Relaxed structures: In2GaP3

In In2GaP3, one In atom in 8 (site 2 of 2) was replaced by Cd, Sn or Pb. All runs used one cell of 24 atoms, in which the atoms and the lattice relaxed.

Cd substituting for In (site 2 of 2) in In2GaP3 (P3m1), 1 in 8, spin-polarized, relaxed in PBEsol (VASP):
{"group": "P3m1", "cell": {"a": 8.067, "c": 10.001}, "sites": [["Cd", "1a", 0, 0, 0.3195], ["Ga", "1b", "1/3", "2/3", 0.0018], ["Ga", "3d", 0.331, 0.1655, 0.9992], ["In", "1c", "2/3", "1/3", 0.6694], ["In", "3d", 0.0035, 0.5018, 0.3269], ["In", "3d", 0.1672, 0.3344, 0.671], ["P", "1a", 0, 0, 0.0688], ["P", "1b", "1/3", "2/3", 0.7669], ["P", "1c", "2/3", "1/3", 0.4169], ["P", "3d", 0.1649, 0.3297, 0.4199], ["P", "3d", 0.3343, 0.1672, 0.7636], ["P", "3d", 0.5002, 0.0005, 0.0717]]}

Sn substituting for In (site 2 of 2) in In2GaP3 (P3m1), 1 in 8, relaxed in PBEsol (VASP):
{"group": "P3m1", "cell": {"a": 8.14, "c": 9.952}, "sites": [["Ga", "1b", "1/3", "2/3", 0.9993], ["Ga", "3d", 0.3354, 0.1677, 0.002], ["In", "1c", "2/3", "1/3", 0.6756], ["In", "3d", 0.166, 0.332, 0.6748], ["In", "3d", 0.5022, 0.0044, 0.322], ["P", "1a", 0, 0, 0.0699], ["P", "1b", "1/3", "2/3", 0.7617], ["P", "1c", "2/3", "1/3", 0.42], ["P", "3d", 0.0011, 0.5006, 0.0678], ["P", "3d", 0.1678, 0.3356, 0.4174], ["P", "3d", 0.3327, 0.1663, 0.7649], ["Sn", "1a", 0, 0, 0.3266]]}

Pb substituting for In (site 2 of 2) in In2GaP3 (P3m1), 1 in 8, relaxed in PBEsol (VASP):
{"group": "P3m1", "cell": {"a": 8.167, "c": 10.011}, "sites": [["Ga", "1b", "1/3", "2/3", 0.0031], ["Ga", "3d", 0.3359, 0.168, 0.9979], ["In", "1c", "2/3", "1/3", 0.6703], ["In", "3d", 0.1676, 0.3352, 0.6768], ["In", "3d", 0.5011, 0.0022, 0.3239], ["P", "1a", 0, 0, 0.0566], ["P", "1b", "1/3", "2/3", 0.7682], ["P", "1c", "2/3", "1/3", 0.4167], ["P", "3d", 0.1736, 0.3473, 0.4229], ["P", "3d", 0.3351, 0.1675, 0.7619], ["P", "3d", 0.5001, 0.0002, 0.0695], ["Pb", "1a", 0, 0, 0.3261]]}
